Relaxed structures from a DFT study of Pd on Hf's site in HfO2 (Pca21)

They can include metastable forms and reference structures, such as a clean host or a free molecule. Learned potentials proposed many of the starting structures, and made any amorphous part.

A periodic cell (Hf63O128Pd, charge -4), relaxed in r2SCAN:
192
Lattice="0 10.0601 10.1175 0 10.0601 -10.1175 -10.4923 10.0601 0" pbc="T T T"
O -3.855 14.922 -8.86
O -6.458 15.279 -8.873
O -1.356 10.196 -8.818
O -9.038 19.742 -8.73
O -1.943 12.96 -8.256
O -7.125 17.908 -8.299
Hf -0.173 8.951 -7.647
Hf -2.764 11.202 -7.641
Hf -5.408 13.923 -7.618
Hf -8.054 16.279 -7.586
O -9.956 22.098 -7.566
O -1.398 10.269 -6.311
O -4.04 14.907 -6.332
O -6.659 15.274 -6.337
O -9.257 19.866 -6.26
O -0.707 7.887 -5.768
O -3.305 12.231 -5.752
O -5.929 12.913 -5.836
O -8.552 17.241 -5.761
O -3.328 17.264 -5.791
O -5.95 17.95 -5.773
O -0.701 13.027 -5.598
O -8.456 22.221 -5.559
Hf -2.424 8.898 -5.069
Hf -5.058 11.254 -5.072
Hf -7.688 13.908 -5.07
Hf -10.317 16.27 -5.05
Hf -5.076 16.268 -5.061
Hf -7.707 18.953 -5.059
Hf -10.291 21.333 -5.116
Hf -2.471 13.929 -5.036
O -1.178 5.197 -3.793
O -3.819 9.885 -3.812
O -6.436 10.218 -3.838
O -1.197 10.278 -3.812
O -9.017 14.929 -3.8
O -3.84 14.926 -3.787
O -6.436 15.284 -3.798
O -1.213 15.297 -3.789
O -9.085 19.94 -3.781
O -3.823 19.948 -3.801
O -6.457 20.324 -3.805
O -9.073 24.981 -3.775
O -7.083 12.868 -3.378
O -1.918 7.905 -3.251
O -9.795 17.29 -3.262
O -4.55 17.288 -3.261
O -1.912 17.919 -3.301
O -4.538 12.24 -3.246
O -1.956 12.959 -3.191
O -7.178 17.961 -3.238
O -9.82 22.294 -3.205
O -7.174 23.023 -3.191
Hf -0.169 8.917 -2.552
Hf -8.079 11.21 -2.591
Hf -8.064 21.32 -2.55
Hf -0.131 3.769 -2.477
Hf -2.78 6.207 -2.533
Hf -5.421 8.897 -2.535
Hf -2.797 11.245 -2.545
Hf -5.46 13.914 -2.515
Hf -0.185 13.931 -2.532
Hf -8.056 16.271 -2.509
Hf -2.803 16.291 -2.521
Hf -5.432 18.962 -2.531
O -1.571 20.136 -1.402
O -4.026 9.876 -1.285
O -6.616 10.331 -1.293
O -1.422 10.274 -1.284
O -4.061 14.901 -1.265
O -9.36 15.028 -1.263
O -6.693 15.276 -1.27
O -1.435 15.284 -1.269
O -9.302 19.959 -1.282
O -4.122 19.961 -1.272
O -6.702 20.321 -1.283
O -9.301 24.964 -1.26
O -1.446 5.312 -1.249
O -8.583 12.572 -1.216
O -0.875 2.889 -0.885
O -3.349 7.235 -0.736
O -5.966 7.912 -0.745
O -0.709 7.937 -0.722
O -3.337 12.234 -0.722
O -5.961 12.94 -0.663
O -0.714 12.934 -0.715
O -8.596 17.313 -0.719
O -3.35 17.269 -0.73
O -0.695 17.928 -0.711
O -5.968 17.951 -0.722
O -8.581 22.304 -0.716
O -3.381 22.3 -0.725
O -5.963 23 -0.725
O -8.557 27.288 -0.668
Hf -2.407 3.841 -0.012
Hf -5.085 6.229 -0.004
Hf -2.458 8.904 -0.02
Hf -7.752 8.96 -0.026
Hf -5.086 11.235 -0.018
Hf -2.465 13.925 -0.013
Hf -10.359 16.3 0.011
Hf -5.089 16.265 -0.005
Hf -7.712 18.965 -0.014
Hf -2.44 18.983 0.011
Hf -10.33 21.308 -0.019
Hf -5.099 21.308 -0.009
Hf -7.701 23.996 -0.015
Hf -10.322 26.336 0.027
Hf -7.761 13.875 0.078
Pd -9.693 12.101 0.493
O -3.84 9.881 1.248
O -6.457 10.244 1.233
O -1.223 10.262 1.237
O -9.097 19.944 1.226
O -3.908 19.91 1.242
O -6.484 20.321 1.248
O -1.225 5.233 1.26
O -3.837 14.904 1.256
O -9.083 14.973 1.306
O -6.453 15.296 1.276
O -1.217 15.251 1.252
O -9.073 24.942 1.268
O -4.529 7.219 1.795
O -1.924 7.886 1.779
O -4.563 12.235 1.817
O -1.936 12.912 1.785
O -9.785 17.295 1.825
O -4.554 17.258 1.813
O -1.898 17.884 1.795
O -7.174 17.965 1.806
O -9.798 22.294 1.787
O -4.538 22.29 1.798
O -7.157 22.979 1.775
O -7.186 12.957 1.934
O -9.815 27.273 1.851
Hf -2.801 6.197 2.512
Hf -5.44 8.89 2.519
Hf -0.19 8.896 2.503
Hf -8.099 11.199 2.541
Hf -2.815 11.241 2.52
Hf -5.428 13.925 2.544
Hf -0.175 13.921 2.517
Hf -8.037 16.279 2.546
Hf -2.796 16.264 2.528
Hf -5.421 18.96 2.508
Hf -8.041 21.3 2.493
Hf -0.191 3.846 2.59
O -9.275 19.926 3.725
O -1.418 5.234 3.789
O -4.04 9.873 3.783
O -6.642 10.24 3.777
O -1.429 10.236 3.753
O -9.269 14.897 3.827
O -4.042 14.911 3.794
O -6.652 15.3 3.802
O -1.417 15.283 3.784
O -4.026 19.938 3.773
O -6.655 20.317 3.765
O -9.303 24.953 3.796
O -0.699 7.889 4.311
O -3.332 12.237 4.316
O -0.729 12.902 4.265
O -3.326 17.274 4.335
O -5.944 17.95 4.32
O -8.564 22.305 4.258
O -5.916 12.953 4.384
O -8.574 17.265 4.354
Hf -7.689 18.956 5.036
Hf -10.328 21.281 4.989
Hf -2.442 8.884 5.065
Hf -5.07 11.238 5.052
Hf -7.681 13.927 5.09
Hf -2.433 13.915 5.056
Hf -10.322 16.283 5.087
Hf -5.067 16.274 5.057
O -9.094 19.94 6.22
O -1.19 10.25 6.266
O -3.815 14.919 6.313
O -6.439 15.292 6.325
O -9.783 22.312 6.675
O -1.923 12.897 6.786
O -4.56 12.249 6.855
O -9.796 17.278 6.888
O -4.543 17.281 6.856
O -7.167 17.951 6.85
Hf -2.78 11.249 7.607
Hf -5.41 13.929 7.591
Hf -8.061 16.298 7.612
Hf -0.164 8.955 7.651
O -9.109 19.816 8.726
O -4.047 14.928 8.841
O -6.663 15.298 8.845

A periodic cell (Hf63O128Pd, charge -3, atomic moments summing to 1 μB), relaxed in r2SCAN:
192
Lattice="0 10.0601 10.1175 0 10.0601 -10.1175 -10.4923 10.0601 0" pbc="T T T"
O -3.851 14.917 -8.853
O -6.457 15.291 -8.864
O -1.321 10.242 -8.847
O -9.046 19.913 -8.805
O -1.926 12.954 -8.253
O -7.149 17.945 -8.288
Hf -0.169 8.963 -7.647
Hf -2.78 11.211 -7.633
Hf -5.415 13.928 -7.602
Hf -8.047 16.284 -7.584
O -9.89 22.13 -7.406
O -1.392 10.271 -6.335
O -4.044 14.915 -6.326
O -6.662 15.277 -6.332
O -9.23 19.836 -6.289
O -0.701 7.898 -5.785
O -3.306 12.234 -5.76
O -5.935 12.921 -5.802
O -3.325 17.27 -5.788
O -5.946 17.956 -5.776
O -8.546 17.233 -5.746
O -0.71 13.051 -5.547
O -8.387 22.185 -5.473
Hf -10.265 21.358 -5.153
Hf -2.419 8.91 -5.075
Hf -5.058 11.246 -5.071
Hf -7.69 13.917 -5.055
Hf -10.318 16.282 -5.059
Hf -5.075 16.279 -5.057
Hf -7.704 18.951 -5.056
Hf -2.482 13.934 -5.023
O -1.203 5.224 -3.806
O -3.821 9.885 -3.815
O -6.441 10.234 -3.824
O -1.196 10.293 -3.832
O -9.051 14.926 -3.802
O -3.846 14.934 -3.782
O -6.448 15.295 -3.797
O -1.217 15.31 -3.784
O -9.09 19.934 -3.792
O -3.827 19.942 -3.805
O -6.455 20.325 -3.805
O -9.07 24.985 -3.771
O -1.912 7.918 -3.258
O -4.537 12.241 -3.254
O -7.121 12.905 -3.301
O -9.795 17.282 -3.251
O -4.546 17.29 -3.254
O -1.906 17.933 -3.298
O -1.969 12.976 -3.167
O -7.175 17.964 -3.234
O -9.817 22.295 -3.197
O -7.159 23.035 -3.166
Hf -0.165 8.93 -2.561
Hf -8.062 21.321 -2.561
Hf -0.177 3.828 -2.516
Hf -2.787 6.227 -2.542
Hf -5.409 8.907 -2.539
Hf -8.068 11.215 -2.538
Hf -2.783 11.243 -2.545
Hf -5.429 13.92 -2.524
Hf -0.184 13.929 -2.53
Hf -8.053 16.275 -2.527
Hf -2.792 16.295 -2.521
Hf -5.43 18.967 -2.529
O -1.56 20.149 -1.4
O -1.427 5.312 -1.274
O -4.007 9.877 -1.286
O -6.58 10.313 -1.285
O -1.402 10.271 -1.29
O -4.041 14.915 -1.265
O -9.3 14.952 -1.27
O -6.672 15.288 -1.274
O -1.422 15.294 -1.261
O -9.286 19.949 -1.281
O -4.11 19.967 -1.274
O -6.694 20.323 -1.281
O -9.291 24.959 -1.26
O -8.475 12.345 -0.908
O -0.774 2.983 -0.797
O -3.338 7.232 -0.734
O -5.954 7.905 -0.743
O -0.696 7.922 -0.719
O -3.315 12.232 -0.714
O -0.701 12.94 -0.701
O -5.906 12.967 -0.682
O -8.584 17.276 -0.712
O -3.342 17.277 -0.726
O -0.687 17.937 -0.707
O -5.961 17.954 -0.717
O -8.566 22.299 -0.708
O -3.339 22.296 -0.714
O -5.941 23.008 -0.704
O -8.533 27.266 -0.652
Hf -2.416 3.862 -0.006
Hf -5.075 6.223 -0.005
Hf -7.709 8.941 -0.026
Hf -2.44 8.903 -0.019
Hf -5.069 11.244 -0.017
Hf -7.725 13.915 -0.003
Hf -2.454 13.928 -0.007
Hf -10.352 16.268 -0.002
Hf -5.076 16.27 0
Hf -7.707 18.955 -0.014
Hf -2.442 18.981 0.002
Hf -10.316 21.309 -0.017
Hf -5.092 21.31 -0.004
Hf -7.697 23.996 -0.009
Hf -10.309 26.337 0.021
Pd -10.153 11.559 0.226
O -3.824 9.886 1.247
O -6.438 10.243 1.239
O -1.207 10.261 1.24
O -9.088 19.934 1.237
O -3.89 19.916 1.244
O -6.478 20.315 1.25
O -1.234 5.243 1.259
O -9.119 14.856 1.29
O -3.836 14.909 1.257
O -6.467 15.286 1.268
O -1.208 15.273 1.263
O -9.073 24.957 1.273
O -4.534 7.219 1.795
O -1.921 7.896 1.793
O -4.562 12.239 1.824
O -7.232 12.91 1.828
O -1.929 12.922 1.804
O -9.788 17.255 1.813
O -4.549 17.261 1.813
O -7.175 17.946 1.81
O -1.901 17.926 1.808
O -9.793 22.294 1.799
O -4.539 22.294 1.808
O -7.159 22.985 1.793
O -9.792 27.327 1.834
Hf -2.795 6.202 2.517
Hf -5.422 8.894 2.517
Hf -0.177 8.889 2.506
Hf -2.802 11.24 2.522
Hf -5.438 13.921 2.532
Hf -0.172 13.923 2.525
Hf -8.057 16.25 2.533
Hf -2.791 16.275 2.527
Hf -5.427 18.954 2.513
Hf -8.042 21.301 2.506
Hf -0.2 3.829 2.621
Hf -8.061 11.203 2.58
O -9.278 19.937 3.741
O -1.418 5.229 3.791
O -4.034 9.88 3.782
O -6.635 10.247 3.781
O -1.413 10.243 3.757
O -9.265 14.892 3.833
O -4.047 14.91 3.781
O -6.657 15.292 3.792
O -1.42 15.284 3.785
O -4.025 19.938 3.771
O -6.657 20.317 3.772
O -9.301 24.965 3.792
O -0.694 7.889 4.314
O -3.321 12.234 4.332
O -5.92 12.946 4.347
O -0.714 12.921 4.309
O -8.572 17.267 4.336
O -3.321 17.273 4.337
O -5.943 17.956 4.326
O -8.564 22.309 4.291
Hf -7.692 18.957 5.047
Hf -10.313 21.294 5.023
Hf -2.434 8.889 5.06
Hf -5.067 11.241 5.052
Hf -7.672 13.931 5.113
Hf -2.446 13.922 5.053
Hf -10.316 16.281 5.09
Hf -5.067 16.278 5.051
O -9.089 19.962 6.235
O -1.197 10.269 6.274
O -3.821 14.921 6.311
O -6.433 15.291 6.321
O -1.929 12.919 6.832
O -7.157 17.951 6.849
O -9.772 22.321 6.783
O -4.557 12.25 6.855
O -9.785 17.281 6.885
O -4.538 17.281 6.855
Hf -0.16 8.948 7.642
Hf -2.791 11.234 7.594
Hf -5.4 13.933 7.6
Hf -8.048 16.298 7.619
O -9.06 19.726 8.703
O -4.027 14.928 8.845
O -6.647 15.294 8.848

A periodic cell (Hf63O128Pd, charge -1, atomic moments summing to 0.9 μB), relaxed in r2SCAN:
192
Lattice="0 10.0601 10.1175 0 10.0601 -10.1175 -10.4923 10.0601 0" pbc="T T T"
O -1.22 10.305 -8.904
O -3.844 14.902 -8.851
O -6.458 15.286 -8.851
O -9.1 19.985 -8.88
O -1.927 12.955 -8.255
O -7.187 17.97 -8.284
Hf -0.175 8.925 -7.624
Hf -2.79 11.244 -7.601
Hf -5.425 13.92 -7.581
Hf -8.049 16.274 -7.576
O -1.4 10.26 -6.347
O -4.047 14.905 -6.321
O -6.67 15.27 -6.32
O -9.261 19.906 -6.332
O -0.699 7.895 -5.784
O -3.322 12.23 -5.767
O -5.948 12.915 -5.769
O -8.569 17.248 -5.755
O -3.34 17.268 -5.787
O -5.956 17.942 -5.778
O -0.699 12.955 -5.694
O -8.515 22.255 -5.672
Hf -2.433 8.891 -5.068
Hf -5.068 11.23 -5.056
Hf -7.701 18.942 -5.054
Hf -10.302 21.303 -5.072
Hf -7.703 13.906 -5.041
Hf -2.456 13.912 -5.034
Hf -10.326 16.268 -5.046
Hf -5.077 16.264 -5.049
O -1.196 5.203 -3.78
O -3.824 9.87 -3.8
O -6.45 10.236 -3.798
O -1.203 10.251 -3.813
O -9.072 14.898 -3.786
O -3.834 14.905 -3.789
O -6.453 15.27 -3.79
O -1.201 15.267 -3.782
O -9.084 19.926 -3.799
O -3.83 19.922 -3.796
O -6.457 20.307 -3.793
O -9.068 24.965 -3.775
O -1.913 7.882 -3.258
O -1.904 17.905 -3.299
O -4.544 12.227 -3.245
O -7.166 12.907 -3.231
O -1.936 12.923 -3.217
O -9.79 17.261 -3.24
O -4.547 17.263 -3.246
O -7.172 17.942 -3.247
O -9.801 22.279 -3.226
O -7.166 22.986 -3.222
Hf -0.163 3.81 -2.498
Hf -2.782 6.192 -2.519
Hf -5.406 8.885 -2.533
Hf -0.172 8.89 -2.535
Hf -8.072 11.188 -2.511
Hf -2.793 11.23 -2.527
Hf -5.43 13.906 -2.518
Hf -0.176 13.907 -2.519
Hf -8.049 16.259 -2.524
Hf -2.791 16.265 -2.527
Hf -5.43 18.945 -2.524
Hf -8.05 21.293 -2.531
O -1.539 20.155 -1.381
O -1.414 5.185 -1.253
O -4.02 9.862 -1.269
O -1.413 10.242 -1.277
O -6.602 10.275 -1.266
O -9.279 14.901 -1.257
O -4.046 14.895 -1.257
O -6.666 15.278 -1.264
O -1.421 15.269 -1.259
O -9.295 19.929 -1.271
O -4.102 19.944 -1.261
O -6.689 20.303 -1.263
O -9.29 24.945 -1.257
O -0.697 2.859 -0.674
O -3.325 7.197 -0.718
O -5.951 7.887 -0.732
O -0.713 7.874 -0.727
O -8.581 12.218 -0.694
O -3.335 12.229 -0.717
O -5.965 12.92 -0.704
O -0.71 12.914 -0.707
O -8.583 17.258 -0.715
O -3.336 17.266 -0.733
O -5.962 17.939 -0.716
O -0.696 17.921 -0.707
O -8.574 22.29 -0.713
O -3.33 22.281 -0.709
O -5.954 22.98 -0.714
O -8.538 27.262 -0.666
Hf -2.438 3.825 0.028
Hf -5.074 6.198 -0.004
Hf -7.697 8.9 -0.033
Hf -2.45 8.886 -0.001
Hf -5.072 11.228 -0.001
Hf -7.698 13.923 0.013
Hf -2.453 13.914 0.005
Hf -10.327 16.255 0.006
Hf -5.073 16.262 0
Hf -7.704 18.939 0.001
Hf -2.451 18.96 -0.016
Hf -10.318 21.293 -0.002
Hf -5.086 21.297 0.004
Hf -7.701 23.979 0.005
Hf -10.31 26.323 0.014
Pd -10.207 11.376 0.223
O -1.209 10.248 1.249
O -1.224 5.247 1.274
O -3.834 9.875 1.258
O -6.458 10.249 1.263
O -9.091 14.887 1.279
O -3.826 14.911 1.267
O -6.46 15.28 1.266
O -1.209 15.284 1.274
O -9.079 19.933 1.251
O -3.834 19.935 1.261
O -6.455 20.302 1.264
O -9.077 24.959 1.28
O -4.55 7.206 1.803
O -1.928 7.894 1.81
O -4.545 12.239 1.815
O -7.164 12.924 1.82
O -1.921 12.918 1.814
O -9.785 17.261 1.806
O -4.534 17.266 1.807
O -7.164 17.945 1.817
O -1.913 17.98 1.823
O -9.789 22.292 1.809
O -4.539 22.298 1.815
O -7.16 22.975 1.806
O -9.789 27.339 1.821
O -9.77 12.25 2.167
Hf -2.805 6.207 2.529
Hf -5.426 8.888 2.531
Hf -0.176 8.886 2.52
Hf -2.801 11.233 2.532
Hf -5.414 13.923 2.54
Hf -0.172 13.916 2.538
Hf -8.047 16.266 2.544
Hf -2.787 16.279 2.537
Hf -5.412 18.948 2.532
Hf -8.043 21.293 2.525
Hf -0.202 3.904 2.588
Hf -8.014 11.24 2.565
O -1.432 5.232 3.815
O -4.039 9.875 3.788
O -6.644 10.246 3.805
O -1.413 10.244 3.77
O -9.284 14.915 3.824
O -4.035 14.911 3.794
O -6.66 15.281 3.796
O -1.419 15.281 3.802
O -9.282 19.933 3.764
O -4.028 19.935 3.787
O -6.656 20.311 3.788
O -9.298 24.967 3.802
O -0.699 7.885 4.321
O -3.324 12.232 4.342
O -5.941 12.922 4.342
O -0.706 12.918 4.337
O -8.572 17.269 4.346
O -3.323 17.27 4.339
O -5.94 17.946 4.337
O -8.572 22.298 4.322
Hf -10.317 21.283 5.044
Hf -2.438 8.883 5.061
Hf -5.068 11.233 5.066
Hf -7.686 13.924 5.088
Hf -2.44 13.912 5.073
Hf -10.321 16.285 5.098
Hf -5.064 16.267 5.066
Hf -7.688 18.95 5.057
O -1.199 10.249 6.284
O -3.819 14.904 6.325
O -6.44 15.274 6.325
O -9.078 19.952 6.264
O -4.551 12.233 6.864
O -1.915 12.907 6.875
O -9.779 17.263 6.89
O -4.528 17.257 6.872
O -7.153 17.941 6.863
O -9.778 22.282 6.857
Hf -0.172 8.917 7.628
Hf -2.792 11.215 7.595
Hf -5.411 13.912 7.598
Hf -8.04 16.272 7.614
O -9.117 19.754 8.744
O -4.036 14.9 8.852
O -6.654 15.269 8.854

A periodic cell (Hf63O128Pd, charge +1, atomic moments summing to 0.9 μB), relaxed in r2SCAN:
192
Lattice="0 10.0601 10.1175 0 10.0601 -10.1175 -10.4923 10.0601 0" pbc="T T T"
O -1.102 10.25 -8.937
O -3.835 14.906 -8.844
O -6.451 15.278 -8.842
O -1.905 12.939 -8.285
O -7.173 17.965 -8.308
Hf -0.166 8.881 -7.585
Hf -2.78 11.256 -7.581
Hf -5.424 13.914 -7.566
Hf -8.037 16.257 -7.577
O -1.405 10.245 -6.355
O -4.044 14.903 -6.317
O -6.669 15.267 -6.314
O -9.257 19.924 -6.333
O -0.702 7.891 -5.779
O -3.329 12.229 -5.78
O -5.953 12.912 -5.767
O -0.708 12.922 -5.751
O -8.576 17.258 -5.775
O -3.343 17.269 -5.788
O -5.958 17.936 -5.782
O -8.565 22.297 -5.761
Hf -2.448 8.888 -5.06
Hf -5.073 11.227 -5.051
Hf -10.32 16.273 -5.06
Hf -10.315 21.289 -5.06
Hf -7.695 13.9 -5.046
Hf -2.457 13.907 -5.036
Hf -5.078 16.261 -5.044
Hf -7.696 18.936 -5.048
O -1.194 5.216 -3.788
O -3.834 9.862 -3.795
O -6.455 10.248 -3.789
O -1.209 10.239 -3.813
O -9.085 14.891 -3.786
O -3.832 14.898 -3.787
O -6.459 15.264 -3.789
O -1.203 15.254 -3.787
O -9.083 19.922 -3.798
O -3.833 19.909 -3.797
O -6.456 20.299 -3.785
O -9.069 24.958 -3.781
O -1.919 7.869 -3.258
O -1.909 17.902 -3.307
O -4.542 12.226 -3.245
O -7.176 12.91 -3.221
O -1.924 12.905 -3.236
O -9.784 17.248 -3.242
O -4.549 17.254 -3.244
O -7.171 17.933 -3.249
O -9.791 22.279 -3.247
O -7.163 22.972 -3.24
Hf -0.132 3.857 -2.591
Hf -2.781 6.189 -2.504
Hf -5.411 8.881 -2.532
Hf -0.18 8.875 -2.535
Hf -8.056 11.216 -2.517
Hf -2.798 11.225 -2.522
Hf -5.42 13.906 -2.521
Hf -0.172 13.901 -2.519
Hf -8.034 16.265 -2.526
Hf -2.794 16.257 -2.527
Hf -5.425 18.941 -2.516
Hf -8.045 21.284 -2.523
O -1.595 20.121 -1.401
O -4.045 9.862 -1.26
O -6.673 10.22 -1.267
O -1.421 10.223 -1.276
O -4.045 14.889 -1.256
O -6.66 15.277 -1.26
O -1.422 15.257 -1.261
O -9.301 19.913 -1.262
O -4.121 19.96 -1.256
O -6.701 20.292 -1.253
O -9.285 24.959 -1.257
O -1.401 5.068 -1.247
O -9.294 14.841 -1.241
O -0.612 2.636 -0.669
O -3.315 7.173 -0.707
O -0.722 7.834 -0.745
O -5.941 7.879 -0.716
O -3.33 12.225 -0.714
O -5.968 12.903 -0.715
O -0.708 12.903 -0.713
O -8.576 17.23 -0.715
O -3.339 17.268 -0.741
O -5.967 17.932 -0.716
O -0.714 17.899 -0.725
O -8.572 22.291 -0.719
O -3.259 22.291 -0.719
O -5.931 22.97 -0.717
O -8.572 27.34 -0.732
O -8.508 12.193 -0.625
Hf -5.08 6.194 0.005
Hf -7.662 8.86 -0.001
Hf -2.448 8.875 0.003
Hf -5.066 11.229 0.012
Hf -2.451 13.91 0.009
Hf -7.664 13.951 0.037
Hf -10.315 16.254 0.016
Hf -5.062 16.267 -0.001
Hf -7.701 18.928 0.011
Hf -2.453 18.941 -0.012
Hf -10.313 21.286 0.004
Hf -5.085 21.285 0.019
Hf -7.694 23.971 0.009
Hf -10.319 26.314 0.002
Hf -2.504 3.855 0.068
Pd -10.059 11.261 0.234
O -1.199 10.237 1.248
O -1.214 5.224 1.272
O -9.027 9.922 1.271
O -3.817 9.871 1.264
O -6.428 10.247 1.28
O -9.082 14.888 1.289
O -3.821 14.91 1.274
O -6.448 15.277 1.268
O -1.198 15.283 1.273
O -9.064 19.931 1.27
O -3.785 19.958 1.268
O -6.43 20.291 1.267
O -9.067 24.96 1.273
O -4.545 7.204 1.806
O -1.914 7.886 1.809
O -4.533 12.239 1.811
O -7.153 12.933 1.835
O -1.909 12.917 1.818
O -9.779 17.259 1.801
O -4.521 17.273 1.799
O -7.156 17.941 1.826
O -1.902 17.973 1.831
O -9.781 22.288 1.815
O -4.517 22.315 1.802
O -7.15 22.963 1.807
O -9.764 27.343 1.797
O -9.797 12.226 1.965
Hf -2.805 6.223 2.55
Hf -5.398 8.883 2.543
Hf -0.166 8.886 2.529
Hf -2.787 11.231 2.533
Hf -0.165 13.91 2.541
Hf -2.783 16.272 2.541
Hf -5.405 18.939 2.546
Hf -8.035 21.289 2.539
Hf -0.197 3.91 2.587
Hf -7.964 11.257 2.596
Hf -5.398 13.922 2.55
Hf -8.041 16.273 2.558
O -1.427 5.219 3.806
O -4.03 9.878 3.791
O -6.64 10.242 3.814
O -1.402 10.247 3.771
O -9.289 14.919 3.821
O -4.028 14.904 3.807
O -6.652 15.278 3.8
O -1.413 15.274 3.803
O -9.277 19.924 3.802
O -4.03 19.934 3.794
O -6.652 20.303 3.797
O -9.284 24.965 3.8
O -0.705 7.879 4.317
O -5.952 12.905 4.338
O -3.327 17.267 4.338
O -8.568 22.288 4.334
O -3.319 12.23 4.351
O -0.697 12.918 4.356
O -8.57 17.267 4.352
O -5.941 17.945 4.351
Hf -2.44 8.884 5.05
Hf -5.065 11.228 5.077
Hf -7.687 13.93 5.081
Hf -2.443 13.911 5.073
Hf -10.324 16.286 5.102
Hf -5.06 16.265 5.078
Hf -7.691 18.947 5.071
Hf -10.313 21.284 5.058
O -1.204 10.244 6.282
O -3.811 14.898 6.339
O -6.443 15.269 6.327
O -9.072 19.914 6.349
O -4.543 12.235 6.864
O -1.882 12.902 6.902
O -4.524 17.246 6.889
O -9.785 17.258 6.884
O -7.146 17.935 6.869
O -9.762 22.292 6.855
Hf -0.22 8.894 7.615
Hf -2.8 11.203 7.575
Hf -5.415 13.908 7.595
Hf -8.046 16.263 7.595
O -4.045 14.893 8.868
O -6.665 15.272 8.859
O -9.361 19.99 8.873
